Relaxed structures: NbN

The crystal structure of NbN was changed from rocksalt to P63mc, zinc blende or WC type. The composition was held, and the atoms and the lattice relaxed within each structure's symmetry.

NbN (Fm-3m), unstable to distortion according to a learned potential, relaxed in PBE (SIESTA):
{"group": "Fm-3m", "cell": {"a": 4.431}, "sites": [["N", "4a", 0, 0, 0], ["Nb", "4b", 0, 0, 0.5]]}

NbN (F-43m), relaxed in r2SCAN (VASP):
{"group": "F-43m", "cell": {"a": 4.75}, "sites": [["N", "4d", 0.25, 0.25, 0.75], ["Nb", "4a", 0, 0, 0]]}

NbN (F-43m), relaxed in PBE (SIESTA):
{"group": "F-43m", "cell": {"a": 4.773}, "sites": [["N", "4d", 0.25, 0.25, 0.75], ["Nb", "4a", 0, 0, 0]]}
